Relaxed structures: PtSbSe

In PtSbSe, one Sb atom in 9 was replaced by Ge, As or Mo. All runs used one cell of 27 atoms, in which the atoms and the lattice relaxed.

PtSbSe (P3m1), relaxed in r2SCAN:
{"group": "P3m1", "cell": {"a": 3.915, "c": 4.986}, "sites": [["Pt", "1a", 0, 0, 0.0024], ["Sb", "1b", "1/3", "2/3", 0.2729], ["Se", "1c", "2/3", "1/3", 0.7375]]}

PtSbSe (P3m1), relaxed in HSE06:
{"group": "P3m1", "cell": {"a": 3.93, "c": 4.907}, "sites": [["Pt", "1a", 0, 0, 0.0001], ["Sb", "1c", "2/3", "1/3", 0.7317], ["Se", "1b", "1/3", "2/3", 0.2554]]}

Ge substituting for Sb in PtSbSe (P3m1), 1 in 9, relaxed in r2SCAN:
{"group": "R3m", "cell": {"a": 11.736, "c": 14.956}, "sites": [["Ge", "3a", 0, 0, 0.7202], ["Pt", "9b", 0.2216, 0.4432, 0.1084], ["Pt", "9b", 0.2216, 0.4433, 0.4427], ["Pt", "9b", 0.2218, 0.4435, 0.7761], ["Sb", "3a", 0, 0, 0.0201], ["Sb", "3a", 0, 0, 0.3529], ["Sb", "18c", 0.0005, 0.3345, 0.3511], ["Se", "9b", 0.1092, 0.5546, 0.5324], ["Se", "9b", 0.1101, 0.555, 0.1971], ["Se", "9b", 0.1106, 0.5553, 0.8638]]}

Ge substituting for Sb in PtSbSe (P3m1), 1 in 9, relaxed in PBEsol:
{"group": "R3m", "cell": {"a": 11.639, "c": 14.656}, "sites": [["Ge", "3a", 0, 0, 0.0457], ["Pt", "9b", 0.2217, 0.4433, 0.4437], ["Pt", "9b", 0.2217, 0.4435, 0.7769], ["Pt", "9b", 0.222, 0.4439, 0.1108], ["Sb", "3a", 0, 0, 0.3506], ["Sb", "3a", 0, 0, 0.6843], ["Sb", "18c", 0.0004, 0.3329, 0.0157], ["Se", "9b", 0.1101, 0.5551, 0.866], ["Se", "9b", 0.111, 0.222, 0.8663], ["Se", "9b", 0.111, 0.5555, 0.1987]]}

Ge substituting for Sb in PtSbSe (P3m1), 1 in 9, relaxed in HSE06:
{"group": "R3m", "cell": {"a": 11.785, "c": 14.73}, "sites": [["Ge", "3a", 0, 0, 0.0546], ["Pt", "9b", 0.2218, 0.4436, 0.4427], ["Pt", "9b", 0.2219, 0.4439, 0.1104], ["Pt", "9b", 0.222, 0.4439, 0.7765], ["Sb", "3a", 0, 0, 0.3548], ["Sb", "3a", 0, 0, 0.6875], ["Sb", "18c", 0.0003, 0.3342, 0.6863], ["Se", "9b", 0.1094, 0.5547, 0.5276], ["Se", "9b", 0.1095, 0.5547, 0.8634], ["Se", "9b", 0.1105, 0.5552, 0.195]]}

As substituting for Sb in PtSbSe (P3m1), 1 in 9, relaxed in r2SCAN:
{"group": "R3m", "cell": {"a": 11.704, "c": 14.952}, "sites": [["As", "3a", 0, 0, 0.0332], ["Pt", "9b", 0.2161, 0.1081, 0.1097], ["Pt", "9b", 0.2219, 0.4439, 0.4426], ["Pt", "9b", 0.222, 0.4441, 0.1107], ["Sb", "3a", 0, 0, 0.3535], ["Sb", "3a", 0, 0, 0.6859], ["Sb", "18c", 0.0004, 0.3317, 0.0194], ["Se", "9b", 0.1061, 0.5531, 0.5286], ["Se", "9b", 0.1102, 0.5551, 0.8672], ["Se", "9b", 0.1109, 0.5554, 0.1988]]}

As substituting for Sb in PtSbSe (P3m1), 1 in 9, relaxed in PBEsol:
{"group": "R3m", "cell": {"a": 11.609, "c": 14.673}, "sites": [["As", "3a", 0, 0, 0.6969], ["Pt", "9b", 0.2164, 0.1082, 0.7772], ["Pt", "9b", 0.222, 0.4439, 0.1107], ["Pt", "9b", 0.2221, 0.4441, 0.7787], ["Sb", "3a", 0, 0, 0.0177], ["Sb", "3a", 0, 0, 0.3504], ["Sb", "18c", 0.0003, 0.3318, 0.6837], ["Se", "9b", 0.1069, 0.5534, 0.197], ["Se", "9b", 0.1105, 0.5552, 0.5345], ["Se", "9b", 0.1109, 0.5555, 0.8666]]}

As substituting for Sb in PtSbSe (P3m1), 1 in 9, relaxed in HSE06:
{"group": "R3m", "cell": {"a": 11.745, "c": 14.735}, "sites": [["As", "3a", 0, 0, 0.7014], ["Pt", "9b", 0.2162, 0.1081, 0.7771], ["Pt", "9b", 0.2219, 0.4438, 0.1102], ["Pt", "9b", 0.2221, 0.4442, 0.7781], ["Sb", "3a", 0, 0, 0.0215], ["Sb", "3a", 0, 0, 0.3543], ["Sb", "18c", 0.0004, 0.3318, 0.6876], ["Se", "9b", 0.1062, 0.5531, 0.1931], ["Se", "9b", 0.1104, 0.5552, 0.5311], ["Se", "9b", 0.111, 0.5555, 0.8632]]}

Mo substituting for Sb in PtSbSe (P3m1), 1 in 9, relaxed in r2SCAN:
{"group": "R3m", "cell": {"a": 11.624, "c": 14.944}, "sites": [["Mo", "3a", 0, 0, 0.9462], ["Pt", "9b", 0.1746, 0.0873, 0.0893], ["Pt", "9b", 0.216, 0.108, 0.787], ["Pt", "9b", 0.2214, 0.4429, 0.1159], ["Sb", "3a", 0, 0, 0.3575], ["Sb", "3a", 0, 0, 0.6858], ["Sb", "18c", 0.0052, 0.3351, 0.6923], ["Se", "9b", 0.108, 0.2159, 0.1974], ["Se", "9b", 0.1102, 0.2203, 0.5384], ["Se", "9b", 0.1104, 0.2208, 0.878]]}

Mo substituting for Sb in PtSbSe (P3m1), 1 in 9, relaxed in PBEsol:
{"group": "R3m", "cell": {"a": 11.545, "c": 14.589}, "sites": [["Mo", "3a", 0, 0, 0.6074], ["Pt", "9b", 0.1706, 0.0853, 0.7552], ["Pt", "9b", 0.215, 0.1075, 0.456], ["Pt", "9b", 0.2213, 0.4426, 0.7843], ["Sb", "3a", 0, 0, 0.0223], ["Sb", "3a", 0, 0, 0.3508], ["Sb", "18c", 0.0053, 0.3349, 0.3575], ["Se", "9b", 0.1067, 0.5533, 0.2103], ["Se", "9b", 0.1084, 0.2167, 0.8669], ["Se", "9b", 0.1104, 0.2208, 0.2061]]}

Mo substituting for Sb in PtSbSe (P3m1), 1 in 9, relaxed in HSE06:
{"group": "R3m", "cell": {"a": 11.604, "c": 14.742}, "sites": [["Mo", "3a", 0, 0, 0.6095], ["Pt", "9b", 0.1743, 0.0871, 0.7557], ["Pt", "9b", 0.2149, 0.1075, 0.4559], ["Pt", "9b", 0.2215, 0.443, 0.7831], ["Sb", "3a", 0, 0, 0.024], ["Sb", "3a", 0, 0, 0.3525], ["Sb", "18c", 0.0051, 0.3344, 0.3594], ["Se", "9b", 0.1082, 0.2163, 0.8633], ["Se", "9b", 0.1101, 0.2202, 0.2041], ["Se", "9b", 0.1108, 0.2215, 0.5442]]}
